Relaxed structures from a DFT study of interstitial Pd in GeSi (F-43m)

They can include metastable forms and reference structures, such as a clean host or a free molecule. Learned potentials proposed many of the starting structures, and made any amorphous part.

A periodic cell (Ge27PdSi27), relaxed in r2SCAN:
55
Lattice="-8.3202 0 8.3202 0 8.3202 8.3202 -8.3202 8.3202 0" pbc="T T T"
Ge -2.771 5.544 2.773
Ge -5.551 8.313 2.77
Ge -8.315 11.084 2.774
Si -4.16 4.163 4.16
Si -6.933 6.931 4.159
Si -9.712 9.709 4.156
Ge -5.547 5.544 5.549
Ge -8.319 8.319 5.534
Ge -11.093 11.09 5.546
Ge -11.009 5.606 5.63
Ge -2.768 8.313 5.55
Ge -5.605 11.002 5.616
Si -6.928 4.154 6.932
Si -4.155 6.931 6.934
Si -12.484 9.708 6.927
Si -9.706 12.481 6.93
Si -9.661 6.983 6.985
Si -6.971 9.672 6.975
Ge -8.32 5.524 8.322
Ge -11.109 8.322 8.328
Ge -5.531 8.319 8.321
Ge -13.866 11.085 8.321
Ge -8.327 11.099 8.328
Ge -2.77 11.085 8.323
Ge -11.087 13.864 8.322
Ge -5.548 13.86 8.314
Ge -8.319 16.637 8.318
Si -9.707 4.153 9.714
Si -12.484 6.928 9.707
Si -6.985 6.986 9.661
Si -15.254 9.705 9.704
Si -9.688 9.684 9.69
Si -4.152 9.707 9.716
Si -12.486 12.492 9.699
Si -6.93 12.481 9.709
Si -9.702 15.258 9.704
Ge -5.625 5.613 11.008
Ge -8.326 8.323 11.112
Ge -11.049 11.03 11.051
Ge -5.545 11.088 11.094
Ge -8.322 13.864 11.091
Ge -11.091 16.626 11.095
Si -9.704 6.927 12.488
Si -12.486 9.69 12.486
Si -6.925 9.708 12.487
Si -15.25 12.481 12.476
Pd -12.514 12.52 12.507
Si -9.698 12.489 12.489
Si -12.477 15.245 12.48
Ge -8.318 11.086 13.869
Ge -16.628 13.859 13.869
Ge -13.864 16.626 13.867
Si -9.705 9.707 15.256
Si -12.474 12.481 15.26
Si -15.253 15.257 15.256

A periodic cell (Ge27PdSi27, charge +2), relaxed in HSE06:
55
Lattice="-8.3202 0 8.3202 0 8.3202 8.3202 -8.3202 8.3202 0" pbc="T T T"
Ge -2.769 2.775 0.042
Ge -5.542 5.55 0.048
Ge -5.54 2.772 2.805
Ge -2.776 5.542 2.807
Ge -8.296 5.551 2.8
Ge -11.092 8.332 2.796
Ge -5.54 8.289 2.801
Ge -8.365 11.082 2.812
Si -4.157 4.159 4.186
Si -6.928 6.922 4.194
Si -9.726 9.692 4.196
Ge -8.302 2.775 5.577
Ge -5.537 5.543 5.566
Ge -13.869 8.332 5.574
Ge -8.34 8.296 5.558
Ge -11.096 11.096 5.568
Ge -5.613 11.136 5.719
Si -6.921 4.162 6.949
Si -4.178 6.954 6.936
Si -12.468 9.691 6.938
Si -9.711 6.905 6.952
Si -6.97 9.631 6.982
Si -9.706 12.458 6.959
Ge -8.329 5.518 8.335
Ge -2.726 5.661 8.312
Ge -11.106 8.294 8.324
Ge -13.851 11.083 8.299
Ge -5.536 8.321 8.363
Ge -16.614 8.362 8.372
Ge -8.314 11.111 8.353
Si -12.373 12.44 9.593
Si -9.714 4.161 9.741
Si -12.469 6.919 9.735
Si -6.962 6.92 9.7
Si -9.681 9.628 9.692
Si -4.16 9.711 9.74
Si -6.921 12.476 9.743
Si -15.217 9.735 9.767
Si -9.669 15.281 9.761
Ge -5.542 5.681 11.124
Ge -8.302 8.32 11.131
Ge -10.947 11.128 11.058
Pd -13.406 11.603 11.582
Si -9.729 6.955 12.486
Si -12.466 9.63 12.511
Si -6.924 9.711 12.505
Si -9.665 12.494 12.519
Si -12.457 15.271 12.529
Si -15.395 12.443 12.611
Ge -8.356 5.664 13.943
Ge -11.063 8.352 13.926
Ge -11.098 13.847 13.886
Si -9.683 9.731 15.301
Si -12.465 12.493 15.318
Si -15.225 15.28 15.317

A periodic cell (Ge27PdSi27, charge +1, net moment 1 μB), relaxed in HSE06:
55
Lattice="-8.3202 0 8.3202 0 8.3202 8.3202 -8.3202 8.3202 0" pbc="T T T"
Ge -2.769 2.78 0.036
Ge -5.539 5.541 0.037
Ge -5.538 2.775 2.807
Ge -0.032 2.798 2.827
Ge -8.308 5.541 2.807
Ge -2.765 5.549 2.81
Ge -11.091 8.333 2.806
Ge -5.521 8.28 2.824
Si -4.154 4.164 4.19
Si -6.933 6.92 4.198
Si -9.714 9.706 4.198
Ge -8.308 2.782 5.575
Ge -11.1 5.539 5.566
Ge -5.534 5.549 5.579
Ge -0.013 5.624 5.632
Ge -13.858 8.335 5.574
Ge -8.329 8.308 5.566
Ge -2.717 8.317 5.628
Ge -11.087 11.105 5.577
Ge -5.56 11.092 5.643
Si -6.933 4.17 6.955
Si -9.716 6.925 6.951
Si -4.158 6.943 6.963
Si -12.466 9.708 6.952
Si -6.952 9.675 6.968
Si -9.696 12.479 6.967
Ge -5.516 2.801 8.313
Ge -8.327 5.546 8.338
Ge -2.709 5.626 8.329
Ge -11.1 8.309 8.338
Ge -5.543 8.327 8.351
Ge -16.595 8.367 8.387
Ge -8.313 11.098 8.352
Si -9.71 4.168 9.732
Si -12.467 6.919 9.733
Si -6.952 6.942 9.713
Si -9.698 9.676 9.713
Si -4.157 9.712 9.736
Si -12.412 12.536 9.654
Si -6.925 12.476 9.741
Si -15.202 9.749 9.782
Si -9.665 15.289 9.762
Ge -5.552 5.625 11.111
Ge -8.314 8.328 11.123
Ge -11.024 11.093 11.105
Pd -13.634 11.33 11.346
Si -9.702 6.943 12.506
Si -6.928 9.712 12.508
Si -9.696 12.482 12.514
Si -12.471 15.262 12.513
Si -12.429 9.633 12.558
Si -15.328 12.53 12.57
Si -9.672 9.726 15.312
Si -12.472 12.482 15.29
Si -15.222 15.287 15.316

A periodic cell (Ge27PdSi27), relaxed in HSE06:
55
Lattice="-8.3202 0 8.3202 0 8.3202 8.3202 -8.3202 8.3202 0" pbc="T T T"
Ge -2.708 2.701 0.031
Ge -5.511 5.506 0.044
Ge -2.712 0.003 2.714
Ge -0.022 2.705 2.718
Ge -8.316 5.535 2.783
Ge -2.767 5.535 2.769
Ge -5.537 8.31 2.781
Si -4.154 4.155 4.156
Si -6.928 6.931 4.163
Si -9.702 9.693 4.161
Ge -5.508 0.029 5.509
Ge -5.541 5.536 5.544
Ge -0.041 5.51 5.516
Ge -2.777 8.312 5.541
Ge -11.09 11.081 5.539
Ge -11.036 5.547 5.576
Ge -8.309 8.315 5.551
Ge -5.551 11.044 5.56
Si -6.93 4.16 6.933
Si -4.162 6.933 6.932
Si -12.474 9.717 6.936
Si -9.722 12.473 6.936
Si -9.694 6.959 6.953
Si -6.95 9.712 6.951
Ge -8.315 5.547 8.316
Ge -2.781 5.537 8.319
Ge -11.095 8.328 8.328
Ge -5.551 8.317 8.312
Ge -13.861 11.091 8.32
Ge -8.331 11.097 8.33
Si -9.694 4.16 9.702
Si -12.468 6.941 9.717
Si -6.952 6.958 9.697
Si -15.236 9.672 9.676
Si -9.719 9.723 9.719
Si -4.158 9.692 9.704
Si -12.485 12.483 9.71
Si -6.935 12.47 9.722
Si -9.663 15.231 9.666
Ge -5.572 5.549 11.041
Ge -8.328 8.328 11.095
Ge -11.106 11.101 11.107
Ge -5.537 11.08 11.091
Si -15.332 12.425 12.419
Si -12.42 15.322 12.418
Si -9.715 6.942 12.471
Si -12.481 9.705 12.485
Si -6.935 9.716 12.475
Si -9.706 12.481 12.486
Pd -13.638 13.63 13.657
Ge -8.317 11.09 13.863
Si -9.67 9.67 15.24
Si -15.195 15.202 15.2
Si -12.409 12.419 15.341
Ge -16.581 16.585 16.587

A periodic cell (Ge27PdSi27, charge +4), relaxed in HSE06:
55
Lattice="-8.3202 0 8.3202 0 8.3202 8.3202 -8.3202 8.3202 0" pbc="T T T"
Ge -2.758 2.794 0.055
Ge -2.77 0.051 2.771
Ge -5.541 2.809 2.787
Ge -0.022 2.794 2.77
Ge -2.78 5.565 2.785
Si -4.158 4.179 4.162
Si -6.918 6.949 4.186
Si -9.715 9.732 4.16
Ge -2.776 2.801 5.536
Ge -5.533 5.568 5.542
Ge -8.323 8.358 5.521
Ge -5.706 11.103 5.517
Ge -5.56 0.055 5.553
Ge -8.26 2.8 5.603
Ge -11.105 5.755 5.559
Ge -2.765 8.291 5.58
Si -6.903 4.202 6.95
Si -4.18 6.934 6.947
Si -12.474 9.737 6.914
Si -9.721 12.495 6.915
Si -9.623 6.966 7.007
Si -6.942 9.672 7.007
Ge -5.55 2.787 8.299
Ge -13.929 5.625 8.312
Ge -2.773 5.567 8.296
Ge -11.117 8.361 8.306
Ge -8.331 11.149 8.306
Ge -8.287 5.554 8.366
Ge -5.523 8.329 8.356
Si -9.706 4.189 9.726
Si -12.441 6.931 9.692
Si -6.927 6.96 9.739
Si -9.65 9.681 9.704
Si -4.168 9.733 9.725
Si -15.291 9.755 9.67
Si -12.54 12.544 9.651
Si -6.92 12.465 9.701
Si -9.751 15.297 9.672
Ge -11.132 11.13 10.892
Ge -13.924 8.333 10.986
Ge -8.318 13.95 11.001
Ge -5.548 5.575 11.115
Ge -8.311 8.34 11.141
Si -15.306 12.522 12.446
Si -9.718 6.938 12.476
Si -12.544 9.57 12.548
Si -6.924 9.743 12.478
Si -12.511 15.324 12.45
Si -9.538 12.568 12.563
Pd -11.616 11.674 13.252
Ge -8.344 5.574 13.866
Si -9.737 9.751 15.234
Si -15.281 15.29 15.215
Si -12.47 12.49 15.36
Ge -8.346 8.362 16.617

A periodic cell (Ge27PdSi27, charge +3, net moment 1 μB), relaxed in HSE06:
55
Lattice="-8.3202 0 8.3202 0 8.3202 8.3202 -8.3202 8.3202 0" pbc="T T T"
Ge -2.773 2.804 0.052
Ge -8.3 5.671 2.689
Ge -2.774 0.047 2.775
Ge -5.542 2.813 2.782
Si -4.16 4.183 4.163
Si -6.924 6.959 4.182
Si -9.716 9.732 4.165
Ge -2.782 2.799 5.541
Ge -5.543 5.569 5.541
Ge -0.025 5.566 5.546
Ge -11.079 5.721 5.54
Ge -8.329 8.354 5.534
Ge -5.551 0.048 5.551
Ge -8.272 2.808 5.555
Ge -2.778 8.298 5.551
Ge -5.69 11.118 5.556
Si -6.918 4.193 6.939
Si -4.173 6.935 6.937
Si -12.477 9.733 6.926
Si -9.719 12.489 6.923
Si -9.653 6.954 6.994
Si -6.942 9.661 6.995
Ge -5.55 2.798 8.303
Ge -2.777 5.564 8.298
Ge -13.936 5.664 8.329
Ge -11.107 8.358 8.314
Ge -8.327 11.137 8.315
Ge -8.291 5.556 8.355
Ge -5.518 8.322 8.353
Si -9.706 4.191 9.723
Si -6.916 6.944 9.733
Si -12.459 6.954 9.711
Si -9.656 9.667 9.705
Si -4.169 9.732 9.727
Si -15.296 9.757 9.667
Si -12.506 12.518 9.67
Si -6.931 12.48 9.704
Si -9.753 15.308 9.662
Ge -13.931 8.355 11.019
Ge -11.071 11.141 10.952
Ge -8.342 2.797 11.094
Ge -11.103 5.569 11.1
Ge -8.297 8.327 11.129
Ge -13.856 13.878 11.112
Si -9.573 12.526 12.449
Si -9.71 6.936 12.473
Si -12.513 9.607 12.482
Si -6.917 9.735 12.474
Si -15.294 12.514 12.458
Si -12.504 15.306 12.459
Pd -11.575 11.613 13.38
Si -9.756 9.772 15.205
Si -15.297 15.305 15.211
Si -12.526 12.501 15.38
Ge -8.362 8.385 16.601

A periodic cell (Ge27PdSi27, charge +2), relaxed in DD-RSH-CAM:
55
Lattice="-8.3202 0 8.3202 0 8.3202 8.3202 -8.3202 8.3202 0" pbc="T T T"
Ge -2.769 2.779 0.039
Ge -5.54 5.536 0.041
Ge -5.536 2.772 2.809
Ge -0.037 2.797 2.831
Ge -8.303 5.537 2.805
Ge -2.768 5.547 2.81
Ge -11.091 8.335 2.804
Ge -5.525 8.277 2.819
Si -4.156 4.157 4.189
Si -6.934 6.91 4.197
Si -9.719 9.698 4.199
Ge -8.304 2.78 5.577
Ge -5.535 5.547 5.576
Ge -0.029 5.662 5.639
Ge -13.86 8.336 5.574
Ge -8.336 8.302 5.561
Ge -2.728 8.347 5.619
Ge -11.09 11.108 5.575
Ge -5.588 11.112 5.659
Si -9.718 6.911 6.948
Si -4.167 6.948 6.947
Si -12.466 9.698 6.946
Si -6.929 4.161 6.955
Si -6.961 9.651 6.968
Si -9.699 12.47 6.966
Ge -5.51 2.799 8.309
Ge -8.331 5.54 8.334
Ge -2.705 5.663 8.318
Ge -11.106 8.301 8.33
Ge -5.541 8.331 8.355
Ge -16.587 8.383 8.396
Ge -8.315 11.104 8.351
Si -12.388 12.511 9.626
Si -9.711 4.161 9.734
Si -12.469 6.908 9.732
Si -6.955 6.927 9.706
Si -9.694 9.649 9.702
Si -4.157 9.705 9.739
Si -6.923 12.463 9.742
Si -15.191 9.754 9.794
Si -9.655 15.286 9.769
Ge -5.553 5.646 11.118
Ge -8.309 8.329 11.125
Ge -11.005 11.108 11.079
Pd -13.571 11.433 11.408
Si -9.717 6.949 12.497
Si -12.45 9.634 12.535
Si -6.926 9.704 12.508
Si -9.69 12.472 12.514
Si -12.466 15.254 12.518
Si -15.358 12.513 12.59
Ge -11.1 13.851 13.885
Si -9.669 9.723 15.315
Si -12.471 12.472 15.295
Si -15.217 15.284 15.327

A periodic cell (Ge27PdSi27, charge +1, net moment 1 μB), relaxed in DD-RSH-CAM:
55
Lattice="-8.3202 0 8.3202 0 8.3202 8.3202 -8.3202 8.3202 0" pbc="T T T"
Ge -2.77 2.781 0.035
Ge -5.538 5.541 0.037
Ge -5.538 2.775 2.807
Ge -0.029 2.8 2.828
Ge -8.308 5.541 2.807
Ge -2.764 5.549 2.81
Ge -11.092 8.332 2.806
Ge -5.52 8.283 2.826
Si -4.154 4.164 4.19
Si -6.932 6.921 4.198
Si -9.713 9.707 4.196
Ge -8.309 2.783 5.575
Ge -11.101 5.538 5.565
Ge -5.534 5.55 5.579
Ge -0.011 5.623 5.632
Ge -13.857 8.334 5.573
Ge -8.329 8.308 5.566
Ge -2.716 8.316 5.629
Ge -11.086 11.106 5.578
Ge -5.561 11.089 5.641
Si -6.932 4.169 6.955
Si -9.717 6.924 6.95
Si -4.157 6.942 6.964
Si -12.468 9.709 6.952
Si -6.953 9.676 6.968
Si -9.695 12.48 6.968
Ge -5.515 2.803 8.316
Ge -8.327 5.546 8.338
Ge -2.709 5.626 8.33
Ge -11.1 8.309 8.337
Ge -5.543 8.327 8.351
Ge -16.595 8.368 8.387
Ge -8.314 11.098 8.352
Si -9.71 4.168 9.732
Si -12.468 6.92 9.734
Si -6.952 6.942 9.713
Si -9.698 9.677 9.714
Si -4.157 9.711 9.736
Si -12.412 12.539 9.658
Si -6.926 12.475 9.74
Si -15.203 9.748 9.78
Si -9.665 15.289 9.762
Ge -5.554 5.622 11.109
Ge -8.315 8.327 11.123
Ge -11.026 11.09 11.105
Pd -13.637 11.326 11.343
Si -9.701 6.942 12.507
Si -6.929 9.712 12.508
Si -9.697 12.481 12.512
Si -12.473 15.26 12.512
Si -12.426 9.636 12.561
Si -15.324 12.533 12.571
Si -9.672 9.726 15.312
Si -12.474 12.48 15.289
Si -15.222 15.287 15.317

A periodic cell (Ge27PdSi27), relaxed in DD-RSH-CAM:
55
Lattice="-8.3202 0 8.3202 0 8.3202 8.3202 -8.3202 8.3202 0" pbc="T T T"
Ge -2.708 2.701 0.031
Ge -5.511 5.506 0.044
Ge -2.712 0.003 2.714
Ge -0.022 2.705 2.718
Ge -8.316 5.535 2.783
Ge -2.767 5.535 2.769
Ge -5.537 8.31 2.781
Si -4.154 4.155 4.156
Si -6.928 6.931 4.163
Si -9.702 9.693 4.161
Ge -5.508 0.029 5.509
Ge -5.541 5.536 5.544
Ge -0.041 5.51 5.516
Ge -2.777 8.312 5.541
Ge -11.09 11.081 5.539
Ge -11.036 5.547 5.576
Ge -8.309 8.315 5.551
Ge -5.551 11.044 5.56
Si -6.93 4.16 6.933
Si -4.162 6.933 6.932
Si -12.474 9.717 6.936
Si -9.722 12.473 6.936
Si -9.694 6.959 6.953
Si -6.95 9.712 6.951
Ge -8.315 5.547 8.316
Ge -2.781 5.537 8.319
Ge -11.095 8.328 8.328
Ge -5.551 8.317 8.312
Ge -13.861 11.091 8.32
Ge -8.331 11.097 8.33
Si -9.694 4.16 9.702
Si -12.468 6.941 9.717
Si -6.952 6.958 9.697
Si -15.236 9.672 9.676
Si -9.719 9.723 9.719
Si -4.158 9.692 9.704
Si -12.485 12.483 9.71
Si -6.935 12.47 9.722
Si -9.663 15.231 9.666
Ge -5.572 5.549 11.041
Ge -8.328 8.328 11.095
Ge -11.106 11.101 11.107
Ge -5.537 11.08 11.091
Si -15.332 12.425 12.419
Si -12.42 15.322 12.418
Si -9.715 6.942 12.471
Si -12.481 9.705 12.485
Si -6.935 9.716 12.475
Si -9.706 12.481 12.486
Pd -13.638 13.63 13.657
Ge -8.317 11.09 13.863
Si -9.67 9.67 15.24
Si -15.195 15.202 15.2
Si -12.409 12.419 15.341
Ge -16.581 16.585 16.587

A periodic cell (Ge27PdSi27, charge +4), relaxed in DD-RSH-CAM:
55
Lattice="-8.3202 0 8.3202 0 8.3202 8.3202 -8.3202 8.3202 0" pbc="T T T"
Ge -2.764 2.804 0.053
Ge -8.312 5.645 2.674
Ge -2.774 0.05 2.78
Ge -5.541 2.814 2.791
Ge -0.022 2.795 2.773
Si -4.154 4.181 4.162
Si -6.915 6.95 4.183
Si -9.714 9.732 4.164
Ge -2.779 2.802 5.539
Ge -5.533 5.57 5.543
Ge -0.028 5.567 5.547
Ge -8.318 8.361 5.522
Ge -5.692 11.1 5.523
Ge -5.558 0.053 5.553
Ge -8.266 2.811 5.588
Ge -11.095 5.734 5.558
Ge -2.776 8.293 5.567
Si -6.906 4.203 6.946
Si -4.177 6.934 6.948
Si -12.474 9.733 6.918
Si -9.723 12.49 6.922
Si -9.623 6.965 7.005
Si -6.938 9.673 7.014
Ge -5.55 2.793 8.299
Ge -13.938 5.631 8.308
Ge -2.777 5.564 8.301
Ge -11.112 8.36 8.304
Ge -8.33 11.147 8.31
Ge -8.283 5.559 8.367
Ge -5.517 8.33 8.363
Si -9.701 4.19 9.724
Si -12.446 6.931 9.689
Si -6.921 6.959 9.742
Si -9.654 9.68 9.711
Si -4.165 9.737 9.73
Si -15.301 9.755 9.659
Si -12.532 12.532 9.663
Si -6.919 12.471 9.704
Si -9.757 15.304 9.668
Ge -11.118 11.129 10.916
Ge -13.931 8.335 10.974
Ge -11.1 5.568 11.101
Ge -8.309 8.338 11.142
Ge -13.866 13.89 11.118
Si -9.717 6.935 12.477
Si -12.551 9.576 12.524
Si -6.924 9.742 12.478
Si -15.301 12.516 12.454
Si -9.549 12.569 12.525
Si -12.507 15.312 12.458
Pd -11.578 11.632 13.294
Si -9.752 9.764 15.215
Si -15.292 15.295 15.209
Si -12.486 12.499 15.358
Ge -8.362 8.371 16.603

A periodic cell (Ge27PdSi27, charge +3, net moment 1 μB), relaxed in DD-RSH-CAM:
55
Lattice="-8.3202 0 8.3202 0 8.3202 8.3202 -8.3202 8.3202 0" pbc="T T T"
Ge -2.777 2.812 0.049
Ge -8.303 5.676 2.684
Ge -2.777 0.047 2.777
Ge -5.546 2.817 2.777
Ge -0.022 2.799 2.776
Si -4.159 4.179 4.161
Si -6.926 6.961 4.178
Si -9.715 9.729 4.167
Ge -2.782 2.8 5.542
Ge -5.544 5.571 5.537
Ge -0.024 5.562 5.546
Ge -11.074 5.711 5.545
Ge -2.786 8.296 5.544
Ge -8.329 8.353 5.537
Ge -5.55 0.05 5.551
Ge -8.274 2.816 5.551
Ge -5.682 11.112 5.562
Si -6.916 4.193 6.938
Si -4.173 6.931 6.937
Si -12.475 9.732 6.929
Si -9.716 12.484 6.926
Si -9.653 6.95 6.997
Si -6.937 9.658 6.998
Ge -5.55 2.799 8.305
Ge -2.779 5.561 8.299
Ge -13.938 5.669 8.322
Ge -11.103 8.359 8.315
Ge -8.326 11.13 8.316
Ge -8.288 5.556 8.358
Ge -5.516 8.32 8.358
Si -9.706 4.19 9.725
Si -6.909 6.936 9.739
Si -12.461 6.955 9.709
Si -9.654 9.666 9.713
Si -4.167 9.734 9.727
Si -15.303 9.752 9.662
Si -12.503 12.511 9.676
Si -6.933 12.487 9.699
Si -9.754 15.312 9.655
Ge -13.932 8.358 11.015
Ge -11.064 11.14 10.961
Ge -11.105 5.572 11.1
Ge -8.291 8.325 11.132
Ge -13.848 13.874 11.121
Si -9.576 12.532 12.442
Si -9.707 6.934 12.474
Si -12.516 9.613 12.474
Si -6.915 9.736 12.474
Si -15.289 12.507 12.464
Si -12.499 15.302 12.467
Pd -11.567 11.604 13.387
Si -9.772 9.782 15.188
Si -15.305 15.311 15.21
Si -12.531 12.507 15.376
Ge -8.377 8.399 16.588
